Computed properties of MgCuAl4O8 (F-43m)

MgCuAl4O8 was modelled from ZnAl2O4 (Fd-3m) by replacing 50% of the Zn by Mg in an ordered pattern, then replacing Zn by Cu.

Method
VASP relaxed the cell in PBEsol, with PBE PAW potentials (O, Mg, Al, Cu), a 520 eV cutoff, Gaussian smearing of 0.1 eV. A copy was also relaxed with the machine-learned potential SevenNet-0.

Computing times, on virtual CPUs of a shared server
Method | k-points | One run
PBEsol (VASP) | 6×6×6 | 2.9 min on 2 CPUs
SevenNet-0 | n/a | under 1 s on 1 CPU
One run is the wall time to compute the 14-atom cell from scratch, at fixed geometry with those k-points, plus any analysis of its bands, orbitals and charges, which differs between methods.

The density of states is a broadened average over interpolated bands, and can be 20% or more from the value at the Fermi level itself. The orbitals' densities at the program's own Fermi level add up to more than the PBEsol density of states. Two such values in three are over 10% too low, and some by half. PBEsol often misses the gap of magnetic compounds like this one. Bulk MgCuAl4O8 was computed with parallel spins. At its relaxed geometry under PBEsol, one antiparallel start ends about 50 meV per magnetic atom higher, and no other order was tried.

Structure
Cubic, F-43m (No. 216), with a = 8.097 Å
O 16e (0.111, 0.111, 0.111), 16e (0.139, 0.139, 0.639)
Al 16e (0.124, 0.124, 0.876)
Mg 4c (1/4, 1/4, 1/4)
Cu 4b (0, 0, 1/2)

Stability
At 0 K, SevenNet-0 finds no imaginary vibration at the zone centre.

Properties
Formation energy (eV/atom): PBEsol gives −2.730, SevenNet-0 gives −2.669
Spin moment per atom (μB): PBEsol gives 0.07
Volume per atom (Å³): PBEsol gives 9.48, SevenNet-0 gives 9.74
Bulk modulus (GPa): SevenNet-0 gives 179
Density of states within 0.4 eV of E_F (states/eV per atom): PBEsol gives 0.24

It has no band gap in PBEsol, and the states at the Fermi level are mainly Cu d and O p.